Relaxed structures from a DFT study of Ta on Si's site in Si (Fd-3m)

They can include metastable forms and reference structures, such as a clean host or a free molecule. Learned potentials proposed many of the starting structures, and made any amorphous part.

A periodic cell (Si53Ta, charge +1), relaxed in r2SCAN:
54
Lattice="8.1665 -8.1665 0 8.1665 0 8.1665 0 -8.1665 8.1665" pbc="T T T"
Ta 8.399 -7.932 1.188
Si 7.448 -5.86 2.093
Si 4.764 -3.401 2.06
Si 2.304 -0.723 2.093
Si 8.884 -10.193 3.379
Si 6.142 -7.445 3.379
Si 3.395 -4.771 3.406
Si 7.526 -8.806 4.726
Si 4.721 -6.122 4.798
Si 10.228 -6.107 4.758
Si 2.043 -3.447 4.8
Si 7.472 -3.387 4.77
Si 4.778 -0.693 4.768
Si 6.15 -10.18 6.074
Si 11.566 -10.208 6.12
Si 8.871 -7.462 6.116
Si 6.124 -4.767 6.12
Si 8.823 -13.004 6.194
Si 3.327 -7.505 6.192
Si 7.478 -0.691 7.28
Si 7.5 -11.532 7.453
Si 4.798 -8.831 7.452
Si 10.218 -8.835 7.469
Si 7.497 -6.115 7.469
Si 12.93 -6.115 7.461
Si 4.719 -3.447 7.465
Si 10.22 -3.406 7.461
Si 1.787 -6.373 7.695
Si 11.493 -13.004 8.84
Si 6.079 -12.856 8.785
Si 3.476 -10.253 8.784
Si 8.854 -10.189 8.836
Si 14.3 -10.2 8.787
Si 6.143 -7.478 8.836
Si 11.577 -7.466 8.825
Si 8.867 -4.757 8.826
Si 10.235 -11.536 10.179
Si 7.498 -8.834 10.192
Si 12.962 -8.818 10.161
Si 4.794 -6.099 10.179
Si 10.214 -6.119 10.191
Si 7.514 -3.373 10.16
Si 14.313 -12.891 11.537
Si 11.61 -10.184 11.537
Si 11.659 -15.596 11.618
Si 8.907 -12.839 11.621
Si 6.141 -10.192 11.558
Si 8.854 -7.478 11.555
Si 12.952 -11.548 12.898
Si 10.232 -8.839 12.89
Si 7.492 -6.101 12.89
Si 14.265 -15.609 14.229
Si 8.895 -10.236 14.229
Si 11.594 -12.908 14.269

A periodic cell (Si53Ta, charge -1, atomic moments summing to 1.1 μB), relaxed in r2SCAN:
54
Lattice="8.1665 -8.1665 0 8.1665 0 8.1665 0 -8.1665 8.1665" pbc="T T T"
Si 4.765 -3.402 2.01
Si 7.41 -6.04 2.123
Si 2.121 -0.765 2.126
Si 8.841 -10.228 3.427
Si 6.11 -7.488 3.422
Si 3.407 -4.759 3.402
Si 7.491 -8.841 4.759
Si 4.753 -6.137 4.762
Si 10.204 -6.128 4.76
Si 2.028 -3.418 4.767
Si 7.504 -3.387 4.761
Si 4.775 -0.662 4.758
Si 8.849 -12.929 6.125
Si 6.127 -10.204 6.122
Si 11.571 -10.206 6.11
Si 3.407 -7.479 6.122
Si 8.847 -7.486 6.131
Si 6.127 -4.761 6.11
Si 2.075 -6.092 7.434
Si 7.452 -0.715 7.422
Si 7.49 -11.567 7.472
Si 10.213 -8.85 7.48
Si 4.763 -8.841 7.472
Si 7.483 -6.119 7.479
Si 12.931 -6.128 7.474
Si 4.765 -3.401 7.464
Si 10.206 -3.404 7.474
Si 6.117 -12.922 8.83
Si 11.579 -12.919 8.814
Si 3.41 -10.216 8.83
Si 8.847 -10.211 8.848
Si 14.285 -10.215 8.814
Si 6.122 -7.486 8.847
Si 11.572 -7.484 8.848
Si 8.847 -4.76 8.848
Ta 8.842 -15.661 8.93
Si 10.216 -11.576 10.192
Si 7.487 -8.846 10.205
Si 12.943 -8.846 10.19
Si 4.753 -6.12 10.19
Si 10.209 -6.123 10.207
Si 7.483 -3.392 10.192
Si 11.582 -15.643 11.586
Si 8.859 -12.912 11.589
Si 14.292 -12.931 11.557
Si 6.122 -10.21 11.567
Si 11.572 -10.203 11.557
Si 8.847 -7.485 11.577
Si 12.931 -11.568 12.917
Si 10.217 -8.848 12.925
Si 7.483 -6.118 12.924
Si 14.286 -15.651 14.285
Si 11.568 -12.933 14.289
Si 8.852 -10.211 14.287

A periodic cell (Si53Ta, atomic moments summing to 0.4 μB), relaxed in r2SCAN:
54
Lattice="8.1665 -8.1665 0 8.1665 0 8.1665 0 -8.1665 8.1665" pbc="T T T"
Si 7.488 -6.168 1.981
Si 4.702 -3.444 2.014
Si 1.984 -0.648 1.994
Si 8.87 -10.215 3.427
Si 6.09 -7.439 3.424
Si 3.346 -4.793 3.403
Si 7.46 -8.845 4.726
Si 10.202 -6.113 4.725
Si 4.637 -6.159 4.812
Si 1.981 -3.503 4.816
Si 7.388 -3.38 4.789
Si 4.771 -0.765 4.79
Si 11.519 -10.255 6.125
Si 6.1 -10.201 6.097
Si 8.822 -7.483 6.082
Si 6.054 -4.79 6.123
Si 8.761 -13.093 6.168
Si 3.212 -7.542 6.166
Si 7.441 -11.606 7.432
Si 4.695 -8.861 7.435
Si 12.919 -6.121 7.413
Si 10.185 -3.383 7.418
Si 7.714 -0.421 7.353
Si 10.184 -8.841 7.452
Si 7.465 -6.123 7.456
Si 4.832 -3.314 7.495
Si 1.398 -6.738 7.555
Si 11.526 -12.936 8.679
Si 14.459 -10.013 8.741
Si 6.101 -12.95 8.83
Si 3.36 -10.206 8.837
Si 8.798 -10.224 8.783
Si 6.077 -7.504 8.788
Si 11.563 -7.472 8.796
Si 8.834 -4.742 8.797
Ta 10.061 -14.423 10.032
Si 10.192 -11.523 10.145
Si 7.446 -8.858 10.143
Si 12.982 -8.797 10.133
Si 7.51 -3.321 10.133
Si 4.777 -6.115 10.158
Si 10.177 -6.128 10.151
Si 14.28 -12.865 11.465
Si 6.085 -10.233 11.499
Si 11.604 -10.192 11.462
Si 8.81 -7.497 11.503
Si 11.671 -15.693 11.591
Si 8.781 -12.809 11.572
Si 10.204 -8.882 12.807
Si 7.424 -6.101 12.805
Si 12.927 -11.541 12.854
Si 14.285 -15.633 14.203
Si 11.568 -12.9 14.228
Si 8.839 -10.188 14.208

A periodic cell (Si127Ta, charge +1), relaxed in r2SCAN:
128
Lattice="10.8887 -10.8887 0 10.8887 0 10.8887 0 -10.8887 10.8887" pbc="T T T"
Ta 11.103 -10.676 1.149
Si 10.17 -8.603 2.082
Si 7.449 -6.097 2.061
Si 4.792 -3.439 2.061
Si 2.287 -0.718 2.083
Si 11.589 -12.904 3.377
Si 8.874 -10.189 3.376
Si 6.108 -7.486 3.409
Si 3.403 -4.78 3.408
Si 10.226 -11.552 4.753
Si 7.48 -8.833 4.77
Si 12.938 -8.838 4.782
Si 4.748 -6.141 4.791
Si 10.19 -6.094 4.804
Si 2.057 -3.41 4.771
Si 7.478 -3.411 4.769
Si 4.795 -0.699 4.804
Si 11.568 -15.671 6.144
Si 8.855 -12.922 6.108
Si 14.29 -12.934 6.143
Si 6.106 -10.208 6.144
Si 11.577 -10.201 6.128
Si 3.381 -7.507 6.149
Si 8.842 -7.487 6.142
Si 6.116 -4.772 6.132
Si 10.212 -14.282 7.477
Si 7.495 -11.565 7.476
Si 12.927 -11.569 7.493
Si 4.711 -8.867 7.538
Si 10.209 -8.851 7.493
Si 15.651 -8.849 7.49
Si 2.021 -6.177 7.538
Si 7.457 -6.142 7.5
Si 12.929 -6.127 7.49
Si 4.746 -3.432 7.5
Si 10.186 -3.438 7.462
Si 7.451 -0.702 7.462
Si 8.85 -15.641 8.835
Si 6.136 -12.927 8.835
Si 16.993 -12.938 8.848
Si 8.839 -4.784 8.848
Si 11.558 -18.465 8.936
Si 14.269 -15.676 8.868
Si 11.567 -12.931 8.851
Si 3.312 -10.22 8.935
Si 8.846 -10.209 8.851
Si 14.29 -10.208 8.851
Si 6.101 -7.508 8.868
Si 11.569 -7.487 8.851
Si 10.164 -0.723 9.965
Si 10.205 -17.006 10.197
Si 7.491 -14.285 10.204
Si 12.918 -14.297 10.218
Si 4.77 -11.572 10.197
Si 10.208 -11.569 10.211
Si 15.646 -11.571 10.214
Si 7.481 -8.859 10.218
Si 12.928 -8.85 10.211
Si 18.356 -8.838 10.204
Si 4.711 -6.178 10.228
Si 10.207 -6.131 10.213
Si 15.651 -6.126 10.212
Si 7.478 -3.41 10.193
Si 12.939 -3.421 10.203
Si 1.805 -9.084 10.452
Si 8.775 -18.298 11.539
Si 3.479 -13.002 11.539
Si 14.205 -18.46 11.588
Si 11.559 -15.659 11.578
Si 16.993 -15.672 11.568
Si 6.128 -15.649 11.557
Si 8.848 -12.929 11.571
Si 14.287 -12.934 11.571
Si 19.757 -12.909 11.551
Si 6.118 -10.218 11.578
Si 11.568 -10.209 11.571
Si 17.008 -10.2 11.564
Si 8.844 -7.49 11.57
Si 14.289 -7.488 11.568
Si 11.577 -4.769 11.564
Si 12.939 -17.003 12.937
Si 10.207 -14.288 12.933
Si 15.665 -14.281 12.926
Si 7.489 -11.57 12.933
Si 12.928 -11.571 12.93
Si 18.385 -11.551 12.913
Si 4.774 -8.838 12.937
Si 10.206 -8.849 12.93
Si 15.645 -8.849 12.933
Si 7.496 -6.113 12.926
Si 12.928 -6.132 12.933
Si 10.226 -3.392 12.913
Si 17.024 -18.359 14.288
Si 8.846 -15.646 14.293
Si 14.308 -15.641 14.288
Si 19.744 -15.634 14.285
Si 6.132 -12.932 14.294
Si 11.569 -12.93 14.292
Si 17.032 -12.922 14.285
Si 8.847 -10.208 14.292
Si 14.287 -10.211 14.293
Si 11.566 -7.49 14.292
Si 14.369 -21.066 14.368
Si 11.599 -18.297 14.366
Si 15.657 -17.008 15.65
Si 12.936 -14.289 15.647
Si 18.379 -14.287 15.65
Si 15.663 -11.565 15.644
Si 7.489 -8.841 15.646
Si 10.212 -6.115 15.644
Si 10.207 -11.571 15.651
Si 12.921 -8.856 15.656
Si 17.019 -21.084 17.015
Si 14.302 -18.364 17.022
Si 19.736 -18.361 17.002
Si 11.581 -15.647 17.015
Si 17.016 -15.649 17.011
Si 8.844 -12.934 17.005
Si 14.305 -12.93 17.002
Si 11.562 -10.215 17.019
Si 18.379 -17.008 18.371
Si 15.658 -14.287 18.371
Si 12.942 -11.574 18.364
Si 10.204 -8.835 18.365
Si 19.662 -21.063 19.66
Si 17.007 -18.363 19.726
Si 14.302 -15.659 19.727
Si 11.602 -13.003 19.661

A periodic cell (Si127Ta, charge -1, atomic moments summing to 1 μB), relaxed in r2SCAN:
128
Lattice="10.8887 -10.8887 0 10.8887 0 10.8887 0 -10.8887 10.8887" pbc="T T T"
Si 7.47 -6.109 2.036
Si 4.78 -3.419 2.037
Si 10.135 -8.773 2.115
Si 2.116 -0.754 2.114
Si 11.576 -12.951 3.422
Si 8.827 -10.202 3.423
Si 6.128 -7.488 3.403
Si 3.401 -4.761 3.403
Si 10.209 -11.57 4.757
Si 7.472 -8.857 4.779
Si 12.931 -8.847 4.756
Si 4.765 -6.124 4.76
Si 10.217 -6.11 4.779
Si 2.032 -3.417 4.779
Si 7.486 -3.403 4.76
Si 4.778 -0.672 4.779
Si 11.565 -15.655 6.127
Si 8.85 -12.927 6.122
Si 14.288 -12.928 6.121
Si 6.122 -10.212 6.126
Si 11.569 -10.208 6.115
Si 3.406 -7.483 6.125
Si 8.85 -7.489 6.121
Si 6.125 -4.763 6.124
Si 10.205 -14.291 7.486
Si 7.487 -11.572 7.487
Si 12.927 -11.567 7.483
Si 4.777 -8.851 7.474
Si 10.211 -8.85 7.483
Si 15.652 -8.844 7.488
Si 2.038 -6.112 7.474
Si 7.489 -6.127 7.482
Si 12.934 -6.126 7.487
Si 4.762 -3.4 7.482
Si 10.213 -3.417 7.473
Si 7.472 -0.676 7.473
Si 11.575 -18.355 8.825
Si 8.853 -15.658 8.85
Si 14.295 -15.654 8.845
Si 6.119 -12.925 8.85
Si 11.572 -12.933 8.847
Si 17.015 -12.934 8.846
Si 3.423 -10.203 8.824
Si 8.845 -10.205 8.847
Si 14.293 -10.211 8.847
Si 6.124 -7.482 8.845
Si 11.566 -7.484 8.847
Si 8.844 -4.762 8.846
Si 2.115 -8.775 10.135
Si 10.136 -0.753 10.135
Si 10.211 -17.021 10.211
Si 7.488 -14.29 10.201
Si 12.931 -14.298 10.209
Si 4.757 -11.567 10.21
Si 10.209 -11.569 10.204
Si 15.659 -11.569 10.209
Si 7.48 -8.847 10.209
Si 12.931 -8.847 10.204
Si 18.383 -8.85 10.21
Si 4.775 -6.114 10.216
Si 10.209 -6.119 10.209
Si 15.651 -6.127 10.202
Si 7.475 -3.414 10.216
Si 12.929 -3.395 10.21
Ta 11.571 -21.097 11.566
Si 8.824 -18.352 11.577
Si 14.311 -18.355 11.565
Si 6.125 -15.653 11.56
Si 11.566 -15.656 11.571
Si 17.013 -15.653 11.57
Si 3.426 -12.953 11.576
Si 8.848 -12.93 11.566
Si 14.293 -12.931 11.564
Si 19.717 -12.95 11.565
Si 6.121 -10.211 11.571
Si 11.57 -10.208 11.567
Si 17.018 -10.206 11.57
Si 8.846 -7.485 11.564
Si 14.291 -7.486 11.568
Si 11.571 -4.759 11.57
Si 12.928 -17.018 12.929
Si 10.208 -14.291 12.931
Si 15.652 -14.291 12.93
Si 7.487 -11.57 12.931
Si 12.933 -11.571 12.928
Si 18.379 -11.568 12.929
Si 4.76 -8.849 12.929
Si 10.207 -8.845 12.928
Si 15.653 -8.847 12.931
Si 7.486 -6.126 12.93
Si 12.93 -6.124 12.931
Si 10.21 -3.398 12.93
Si 14.313 -21.103 14.311
Si 11.563 -18.353 14.312
Si 17.011 -18.377 14.285
Si 8.849 -15.656 14.291
Si 14.289 -15.655 14.285
Si 19.738 -15.65 14.285
Si 6.122 -12.928 14.292
Si 11.57 -12.929 14.291
Si 17.017 -12.928 14.286
Si 8.848 -10.207 14.291
Si 14.291 -10.208 14.291
Si 11.569 -7.487 14.292
Si 15.651 -17.015 15.65
Si 12.935 -14.291 15.65
Si 18.376 -14.29 15.65
Si 10.207 -11.571 15.654
Si 15.653 -11.573 15.65
Si 7.487 -8.842 15.65
Si 12.932 -8.846 15.655
Si 10.205 -6.125 15.65
Si 17.016 -21.092 17.014
Si 14.289 -18.378 17.01
Si 19.741 -18.378 17.016
Si 17.014 -15.653 17.011
Si 11.575 -15.65 17.015
Si 8.845 -12.932 17.015
Si 14.287 -12.925 17.016
Si 11.569 -10.209 17.013
Si 18.377 -17.015 18.374
Si 15.651 -14.29 18.374
Si 12.928 -11.567 18.378
Si 10.211 -8.85 18.378
Si 19.716 -21.103 19.713
Si 17.02 -18.379 19.739
Si 14.287 -15.646 19.739
Si 11.563 -12.951 19.712

A periodic cell (Si127Ta, atomic moments summing to 0.6 μB), relaxed in r2SCAN:
128
Lattice="10.8887 -10.8887 0 10.8887 0 10.8887 0 -10.8887 10.8887" pbc="T T T"
Si 7.476 -6.112 2.044
Si 4.776 -3.418 2.043
Si 10.132 -8.766 2.116
Si 2.126 -0.771 2.132
Si 11.562 -12.961 3.433
Si 8.831 -10.22 3.422
Si 6.124 -7.483 3.404
Si 3.404 -4.767 3.404
Si 10.211 -11.571 4.773
Si 7.48 -8.846 4.772
Si 12.926 -8.844 4.772
Si 4.763 -6.127 4.77
Si 10.204 -6.11 4.777
Si 2.045 -3.419 4.78
Si 7.485 -3.402 4.77
Si 4.773 -0.68 4.774
Si 11.564 -15.652 6.126
Si 8.846 -12.931 6.128
Si 14.292 -12.93 6.128
Si 6.127 -10.21 6.124
Si 11.569 -10.207 6.131
Si 3.399 -7.488 6.128
Si 8.846 -7.485 6.128
Si 6.124 -4.764 6.129
Si 10.207 -14.291 7.49
Si 7.485 -11.57 7.489
Si 12.932 -11.569 7.49
Si 4.773 -8.85 7.479
Si 10.207 -8.845 7.49
Si 15.652 -8.844 7.487
Si 2.04 -6.11 7.475
Si 7.485 -6.126 7.489
Si 12.931 -6.123 7.488
Si 4.763 -3.402 7.49
Si 10.207 -3.417 7.474
Si 7.477 -0.679 7.478
Si 11.561 -18.347 8.823
Si 8.843 -15.65 8.847
Si 14.291 -15.652 8.849
Si 6.124 -12.93 8.848
Si 11.568 -12.929 8.849
Si 17.015 -12.93 8.849
Si 3.42 -10.221 8.828
Si 8.847 -10.209 8.848
Si 14.293 -10.205 8.848
Si 6.123 -7.485 8.849
Si 11.571 -7.486 8.848
Si 8.846 -4.765 8.848
Si 2.118 -8.762 10.131
Si 10.129 -0.755 10.132
Si 10.208 -17.004 10.208
Si 7.484 -14.291 10.209
Si 12.932 -14.289 10.208
Si 4.766 -11.571 10.213
Si 10.207 -11.569 10.212
Si 15.652 -11.57 10.208
Si 7.487 -8.845 10.208
Si 12.932 -8.845 10.211
Si 18.37 -8.844 10.212
Si 4.777 -6.11 10.211
Si 10.207 -6.127 10.208
Si 15.653 -6.123 10.209
Si 7.475 -3.416 10.21
Si 12.928 -3.41 10.209
Ta 11.582 -21.104 11.574
Si 8.825 -18.346 11.562
Si 14.313 -18.345 11.578
Si 6.126 -15.653 11.569
Si 17.014 -15.651 11.575
Si 11.571 -15.649 11.568
Si 3.426 -12.96 11.564
Si 19.714 -12.956 11.578
Si 8.844 -12.931 11.57
Si 14.293 -12.93 11.571
Si 6.125 -10.206 11.568
Si 11.57 -10.207 11.569
Si 17.012 -10.209 11.568
Si 8.846 -7.485 11.571
Si 14.294 -7.484 11.57
Si 11.567 -4.767 11.569
Si 12.929 -17.005 12.934
Si 10.208 -14.291 12.93
Si 15.653 -14.291 12.933
Si 7.483 -11.569 12.93
Si 12.931 -11.568 12.93
Si 18.373 -11.569 12.929
Si 4.765 -8.847 12.928
Si 10.207 -8.848 12.93
Si 15.655 -8.846 12.931
Si 7.485 -6.125 12.933
Si 12.931 -6.125 12.931
Si 10.209 -3.41 12.933
Si 14.31 -21.083 14.315
Si 17.013 -18.376 14.29
Si 11.573 -18.346 14.316
Si 19.736 -15.654 14.292
Si 8.845 -15.647 14.292
Si 14.291 -15.649 14.293
Si 6.125 -12.932 14.292
Si 11.569 -12.929 14.29
Si 17.014 -12.928 14.291
Si 8.845 -10.208 14.29
Si 14.293 -10.207 14.29
Si 11.569 -7.486 14.289
Si 15.653 -17.013 15.651
Si 12.93 -14.289 15.652
Si 18.375 -14.29 15.651
Si 10.208 -11.568 15.651
Si 15.653 -11.568 15.652
Si 7.485 -8.847 15.651
Si 12.93 -8.847 15.651
Si 10.208 -6.126 15.652
Si 17.013 -21.094 17.014
Si 14.291 -18.372 17.015
Si 19.735 -18.375 17.011
Si 11.572 -15.652 17.012
Si 17.013 -15.651 17.012
Si 8.849 -12.928 17.014
Si 14.291 -12.928 17.011
Si 11.569 -10.208 17.01
Si 18.374 -17.014 18.373
Si 15.652 -14.29 18.374
Si 12.926 -11.572 18.37
Si 10.21 -8.845 18.369
Si 19.715 -21.082 19.715
Si 17.013 -18.372 19.736
Si 14.293 -15.652 19.735
Si 11.573 -12.956 19.713

A periodic cell (Si53Ta, atomic moments summing to 0.6 μB), relaxed in r2SCAN:
54
Lattice="8.1665 -8.1665 0 8.1665 0 8.1665 0 -8.1665 8.1665" pbc="T T T"
Si 4.73 -3.4 2.026
Si 7.356 -5.962 2.132
Si 2.117 -0.812 2.154
Si 6.107 -7.487 3.428
Si 3.387 -4.772 3.411
Si 8.832 -10.261 3.464
Si 7.482 -8.848 4.774
Si 4.741 -6.135 4.776
Si 10.186 -6.115 4.759
Si 2.021 -3.439 4.795
Si 7.469 -3.39 4.762
Si 4.735 -0.676 4.755
Si 8.818 -12.945 6.127
Si 6.103 -10.2 6.128
Si 11.556 -10.217 6.129
Si 3.382 -7.493 6.118
Si 8.838 -7.48 6.13
Si 6.109 -4.762 6.125
Si 7.426 -0.709 7.341
Si 2.01 -6.143 7.443
Si 7.473 -11.561 7.47
Si 4.743 -8.836 7.48
Si 10.2 -8.847 7.48
Si 7.471 -6.121 7.479
Si 12.907 -6.124 7.466
Si 4.751 -3.406 7.488
Si 10.179 -3.4 7.465
Si 6.073 -12.896 8.814
Si 11.538 -12.941 8.828
Si 3.388 -10.224 8.821
Si 8.832 -10.205 8.842
Si 14.295 -10.201 8.831
Si 6.108 -7.481 8.845
Si 11.56 -7.482 8.842
Si 8.835 -4.763 8.843
Ta 8.759 -15.709 9
Si 10.2 -11.561 10.193
Si 7.468 -8.847 10.197
Si 12.937 -8.834 10.189
Si 4.734 -6.126 10.191
Si 10.198 -6.123 10.198
Si 7.481 -3.399 10.199
Si 14.271 -12.93 11.547
Si 11.569 -10.198 11.549
Si 11.558 -15.644 11.585
Si 8.842 -12.886 11.594
Si 6.1 -10.204 11.561
Si 8.831 -7.484 11.557
Si 12.922 -11.561 12.91
Si 10.204 -8.845 12.902
Si 7.465 -6.117 12.903
Si 14.247 -15.638 14.247
Si 11.553 -12.918 14.281
Si 8.84 -10.214 14.251

A periodic cell (Si127Ta, atomic moments summing to 0.6 μB), relaxed in r2SCAN:
128
Lattice="10.8887 -10.8887 0 10.8887 0 10.8887 0 -10.8887 10.8887" pbc="T T T"
Si 7.473 -6.115 2.043
Si 4.765 -3.412 2.044
Si 10.109 -8.728 2.134
Si 2.135 -0.794 2.143
Si 8.83 -10.213 3.439
Si 6.125 -7.489 3.409
Si 3.4 -4.771 3.41
Si 11.57 -12.973 3.456
Si 10.215 -11.57 4.779
Si 7.477 -8.848 4.786
Si 12.922 -8.846 4.777
Si 4.763 -6.129 4.769
Si 10.203 -6.103 4.788
Si 2.042 -3.432 4.798
Si 7.48 -3.402 4.764
Si 4.769 -0.682 4.783
Si 11.563 -15.661 6.136
Si 8.846 -12.932 6.128
Si 14.291 -12.936 6.139
Si 6.125 -10.211 6.131
Si 11.569 -10.208 6.14
Si 3.398 -7.49 6.128
Si 8.845 -7.483 6.137
Si 6.124 -4.766 6.13
Si 10.205 -14.293 7.489
Si 7.484 -11.572 7.487
Si 12.931 -11.57 7.495
Si 4.768 -8.853 7.476
Si 10.206 -8.845 7.494
Si 15.652 -8.844 7.484
Si 2.036 -6.12 7.476
Si 7.481 -6.125 7.496
Si 12.927 -6.121 7.484
Si 4.765 -3.409 7.496
Si 10.207 -3.415 7.467
Si 7.472 -0.679 7.468
Si 11.562 -18.357 8.821
Si 8.84 -15.649 8.85
Si 6.123 -12.932 8.849
Si 3.416 -10.218 8.822
Si 14.294 -10.206 8.85
Si 8.851 -4.762 8.849
Si 14.285 -15.661 8.851
Si 11.567 -12.932 8.852
Si 17.018 -12.929 8.85
Si 8.843 -10.21 8.851
Si 6.114 -7.491 8.852
Si 11.572 -7.484 8.851
Si 2.075 -8.812 10.135
Si 10.155 -0.731 10.102
Si 10.212 -17.005 10.2
Si 7.478 -14.294 10.212
Si 12.93 -14.293 10.209
Si 4.764 -11.567 10.205
Si 10.205 -11.57 10.21
Si 15.654 -11.57 10.208
Si 18.368 -8.854 10.203
Si 7.482 -8.847 10.209
Si 12.933 -8.846 10.21
Si 4.76 -6.126 10.215
Si 10.207 -6.127 10.208
Si 15.654 -6.122 10.207
Si 7.488 -3.405 10.212
Si 12.919 -3.412 10.2
Si 8.818 -18.345 11.545
Si 3.418 -12.958 11.547
Ta 11.55 -21.115 11.646
Si 14.286 -18.373 11.577
Si 6.119 -15.652 11.576
Si 11.568 -15.653 11.572
Si 17.013 -15.654 11.573
Si 8.841 -12.932 11.571
Si 14.293 -12.932 11.57
Si 19.739 -12.935 11.576
Si 6.119 -10.207 11.571
Si 11.569 -10.208 11.57
Si 17.013 -10.209 11.57
Si 8.843 -7.486 11.571
Si 14.295 -7.484 11.571
Si 11.568 -4.768 11.571
Si 12.926 -17.011 12.934
Si 10.206 -14.291 12.928
Si 15.656 -14.289 12.93
Si 7.48 -11.569 12.928
Si 12.931 -11.569 12.928
Si 18.381 -11.561 12.928
Si 4.756 -8.853 12.932
Si 10.206 -8.848 12.928
Si 15.654 -8.847 12.93
Si 7.484 -6.125 12.932
Si 12.93 -6.127 12.93
Si 10.216 -3.405 12.934
Si 14.307 -21.091 14.328
Si 17.009 -18.378 14.289
Si 11.57 -18.336 14.335
Si 14.292 -15.65 14.29
Si 19.736 -15.652 14.291
Si 8.845 -15.648 14.294
Si 6.119 -12.928 14.293
Si 11.568 -12.931 14.29
Si 17.02 -12.927 14.289
Si 8.841 -10.208 14.289
Si 14.292 -10.208 14.291
Si 11.568 -7.488 14.292
Si 15.651 -17.014 15.648
Si 12.929 -14.292 15.649
Si 10.206 -11.568 15.646
Si 15.659 -11.566 15.648
Si 7.478 -8.851 15.65
Si 18.375 -14.291 15.651
Si 12.928 -8.85 15.65
Si 10.207 -6.125 15.651
Si 17.007 -21.098 17.014
Si 14.289 -18.371 17.016
Si 19.729 -18.374 17.004
Si 17.011 -15.653 17.012
Si 11.568 -15.648 17.014
Si 8.845 -12.929 17.009
Si 14.296 -12.931 17.003
Si 11.566 -10.21 17.01
Si 18.374 -17.013 18.371
Si 15.651 -14.29 18.371
Si 12.933 -11.575 18.358
Si 10.204 -8.841 18.359
Si 19.708 -21.087 19.698
Si 17.012 -18.373 19.736
Si 14.291 -15.654 19.735
Si 11.573 -12.958 19.697

A periodic cell (Si53Ta, charge +1), relaxed in HSE06:
54
Lattice="8.1665 -8.1665 0 8.1665 0 8.1665 0 -8.1665 8.1665" pbc="T T T"
Ta 8.414 -7.918 1.189
Si 7.442 -5.852 2.096
Si 4.764 -3.403 2.057
Si 2.313 -0.728 2.095
Si 8.88 -10.191 3.38
Si 6.142 -7.449 3.381
Si 3.394 -4.771 3.407
Si 7.521 -8.81 4.728
Si 4.725 -6.125 4.793
Si 10.224 -6.111 4.765
Si 2.04 -3.442 4.795
Si 7.474 -3.39 4.77
Si 4.776 -0.691 4.768
Si 6.149 -10.182 6.08
Si 11.564 -10.21 6.121
Si 8.865 -7.469 6.122
Si 6.122 -4.769 6.122
Si 8.846 -13.007 6.197
Si 3.324 -7.481 6.197
Si 7.475 -0.694 7.277
Si 7.509 -11.537 7.443
Si 4.794 -8.821 7.442
Si 10.217 -8.84 7.472
Si 7.493 -6.117 7.471
Si 12.925 -6.119 7.463
Si 4.721 -3.444 7.467
Si 10.216 -3.41 7.463
Si 1.785 -6.375 7.691
Si 11.485 -13.014 8.811
Si 6.08 -12.853 8.776
Si 3.481 -10.253 8.775
Si 8.856 -10.196 8.839
Si 14.3 -10.201 8.786
Si 6.136 -7.476 8.838
Si 11.575 -7.473 8.832
Si 8.86 -4.758 8.832
Si 10.247 -11.547 10.169
Si 7.498 -8.834 10.189
Si 12.963 -8.825 10.164
Si 4.784 -6.088 10.17
Si 10.213 -6.12 10.192
Si 7.507 -3.372 10.163
Si 14.314 -12.899 11.54
Si 11.601 -10.184 11.541
Si 11.66 -15.588 11.619
Si 8.916 -12.838 11.621
Si 6.14 -10.192 11.559
Si 8.854 -7.479 11.559
Si 12.952 -11.547 12.895
Si 10.239 -8.828 12.898
Si 7.503 -6.096 12.897
Si 14.266 -15.604 14.229
Si 8.899 -10.235 14.229
Si 11.594 -12.907 14.27

A periodic cell (Si53Ta, net moment 1 μB), relaxed in HSE06:
54
Lattice="8.1665 -8.1665 0 8.1665 0 8.1665 0 -8.1665 8.1665" pbc="T T T"
Si 4.761 -3.398 2.029
Si 7.369 -5.968 2.138
Si 2.159 -0.824 2.149
Si 6.113 -7.489 3.429
Si 3.406 -4.77 3.4
Si 8.845 -10.257 3.452
Si 7.5 -8.843 4.763
Si 4.762 -6.125 4.768
Si 10.201 -6.124 4.763
Si 2.047 -3.432 4.784
Si 7.487 -3.381 4.771
Si 4.765 -0.676 4.762
Si 8.837 -12.937 6.115
Si 6.128 -10.204 6.115
Si 11.571 -10.209 6.128
Si 3.411 -7.49 6.104
Si 8.85 -7.483 6.135
Si 6.13 -4.761 6.125
Si 2.044 -6.132 7.417
Si 7.465 -0.692 7.377
Si 7.497 -11.557 7.466
Si 4.772 -8.836 7.465
Si 10.213 -8.847 7.483
Si 7.485 -6.122 7.483
Si 12.923 -6.129 7.466
Si 4.765 -3.404 7.479
Si 10.198 -3.409 7.468
Si 6.096 -12.897 8.803
Si 11.558 -12.938 8.824
Si 3.425 -10.231 8.805
Si 8.848 -10.205 8.847
Si 14.305 -10.202 8.824
Si 6.121 -7.484 8.846
Si 11.576 -7.485 8.845
Si 8.849 -4.765 8.847
Ta 8.818 -15.677 9.017
Si 10.214 -11.568 10.191
Si 7.486 -8.842 10.199
Si 12.951 -8.84 10.189
Si 4.752 -6.124 10.191
Si 10.211 -6.127 10.199
Si 7.49 -3.396 10.193
Si 14.286 -12.926 11.55
Si 11.583 -10.205 11.548
Si 11.585 -15.64 11.594
Si 8.861 -12.885 11.606
Si 6.124 -10.2 11.565
Si 8.848 -7.485 11.565
Si 12.933 -11.566 12.913
Si 10.222 -8.849 12.903
Si 7.479 -6.116 12.904
Si 14.276 -15.638 14.261
Si 11.568 -12.926 14.283
Si 8.864 -10.21 14.266
